Relaxed structures: NbInF3

In NbInF3, every In atom was replaced by Al or Ga. Each began in the structure of NbInF3, and the atoms and the lattice relaxed within its symmetry.

NbInF3 (Pm-3m), unstable to distortion according to a learned potential, relaxed in PBEsol (Quantum ESPRESSO):
{"group": "Pm-3m", "cell": {"a": 4.25}, "sites": [["F", "3c", 0, 0.5, 0.5], ["In", "1a", 0, 0, 0], ["Nb", "1b", 0.5, 0.5, 0.5]]}

NbInF3 (Pm-3m), unstable to distortion according to a learned potential, relaxed in SCAN (VASP):
{"group": "Pm-3m", "cell": {"a": 4.312}, "sites": [["F", "3c", 0, 0.5, 0.5], ["In", "1a", 0, 0, 0], ["Nb", "1b", 0.5, 0.5, 0.5]]}

NbInF3 (Pm-3m), unstable to distortion according to a learned potential, relaxed in r2SCAN-L (VASP):
{"group": "Pm-3m", "cell": {"a": 4.301}, "sites": [["F", "3c", 0, 0.5, 0.5], ["In", "1a", 0, 0, 0], ["Nb", "1b", 0.5, 0.5, 0.5]]}

NbAlF3 (Pm-3m), unstable to distortion according to a learned potential, relaxed in r2SCAN (VASP):
{"group": "Pm-3m", "cell": {"a": 4.259}, "sites": [["Al", "1a", 0, 0, 0], ["F", "3c", 0, 0.5, 0.5], ["Nb", "1b", 0.5, 0.5, 0.5]]}

NbAlF3 (Pm-3m), unstable to distortion according to a learned potential, relaxed in PBEsol (Quantum ESPRESSO):
{"group": "Pm-3m", "cell": {"a": 4.212}, "sites": [["Al", "1a", 0, 0, 0], ["F", "3c", 0, 0.5, 0.5], ["Nb", "1b", 0.5, 0.5, 0.5]]}

NbAlF3 (Pm-3m), unstable to distortion according to a learned potential, relaxed in r2SCAN-L (VASP):
{"group": "Pm-3m", "cell": {"a": 4.259}, "sites": [["Al", "1a", 0, 0, 0], ["F", "3c", 0, 0.5, 0.5], ["Nb", "1b", 0.5, 0.5, 0.5]]}

NbGaF3 (Pm-3m), unstable to distortion according to a learned potential, relaxed in PBEsol (Quantum ESPRESSO):
{"group": "Pm-3m", "cell": {"a": 4.195}, "sites": [["F", "3c", 0, 0.5, 0.5], ["Ga", "1a", 0, 0, 0], ["Nb", "1b", 0.5, 0.5, 0.5]]}

NbGaF3 (Pm-3m), unstable to distortion according to a learned potential, relaxed in SCAN (VASP):
{"group": "Pm-3m", "cell": {"a": 4.265}, "sites": [["F", "3c", 0, 0.5, 0.5], ["Ga", "1a", 0, 0, 0], ["Nb", "1b", 0.5, 0.5, 0.5]]}

NbGaF3 (Pm-3m), unstable to distortion according to a learned potential, relaxed in r2SCAN-L (VASP):
{"group": "Pm-3m", "cell": {"a": 4.241}, "sites": [["F", "3c", 0, 0.5, 0.5], ["Ga", "1a", 0, 0, 0], ["Nb", "1b", 0.5, 0.5, 0.5]]}

NbAlF3 (Pm-3m), held on the lattice of NbInF3, relaxed in r2SCAN (VASP):
{"group": "Pm-3m", "cell": {"a": 4.293}, "sites": [["Al", "1a", 0, 0, 0], ["F", "3c", 0, 0.5, 0.5], ["Nb", "1b", 0.5, 0.5, 0.5]]}

NbAlF3 (Pm-3m), held on the lattice of NbInF3, relaxed in PBEsol (Quantum ESPRESSO):
{"group": "Pm-3m", "cell": {"a": 4.25}, "sites": [["Al", "1a", 0, 0, 0], ["F", "3c", 0, 0.5, 0.5], ["Nb", "1b", 0.5, 0.5, 0.5]]}

NbAlF3 (Pm-3m), held on the lattice of NbInF3, relaxed in r2SCAN-L (VASP):
{"group": "Pm-3m", "cell": {"a": 4.301}, "sites": [["Al", "1a", 0, 0, 0], ["F", "3c", 0, 0.5, 0.5], ["Nb", "1b", 0.5, 0.5, 0.5]]}
